PtAgCuNi (Pmmm)

PtAgCuNi was modelled from PtAgCuAl (Pmmm; itself made from Pt2CuAl by substitution) by replacing Al by Ni.

How was it computed?
We optimised the atoms and lattice with plane-wave PBE in VASP, keeping the symmetry. We then ran all-electron WC (FLEUR) on the result. For comparison we relaxed it with the machine-learned potential PET-OMat-S.

Computing times, on virtual CPUs of a shared server
Method | k-points | One run
PBE (VASP) | 10×8×9 | not given
WC (FLEUR) | 10×8×9 | 12 min on 4 CPUs
PET-OMat-S | n/a | under 1 s on 1 CPU
One run is the wall time to compute the 4-atom cell from scratch, at fixed geometry with those k-points, plus any analysis of its bands, orbitals and charges, which differs between methods.

The cell's proportions changed by 48% as it relaxed. A machine-learned potential finds that this structure, once disturbed, distorts and gains at least 15 meV per atom. The density of states is a broadened average over interpolated bands, and can be 20% or more from the value at the Fermi level itself. The spins were started parallel, and another order may lie lower.

Where are the atoms?
{"space_group": "Pmmm (No. 47)", "abc_angstrom": [2.799, 4.453, 4.487], "angles": [90, 90, 90], "sites": [["Ni", "1a", 0, 0, 0], ["Cu", "1g", 0, 0.5, 0.5], ["Ag", "1d", 0.5, 0, 0.5], ["Pt", "1f", 0.5, 0.5, 0]]}

What does the calculation predict?
Method | Formation energy (eV/atom) | Spin moment per atom (μB) | Volume per atom (Å³) | Density of states at E_F (states/eV per atom)
PBE | 0.015 | 0.07 | 13.98 | 0.71
PET-OMat-S | 0.009 | n/a | 13.88 | n/a
WC | n/a | 0.00 | n/a | 0.70

It has no band gap in PBE, and the states at the Fermi level are mainly Ni d and Pt d. With 13×11×12 k-points in place of 10×8×9, PBE gives a spin moment per atom of 0.00 μB.

What is known of its stability?
At 0 K, PET-OMat-S finds it unstable, with imaginary vibration at the zone centre (down to 37i cm⁻¹).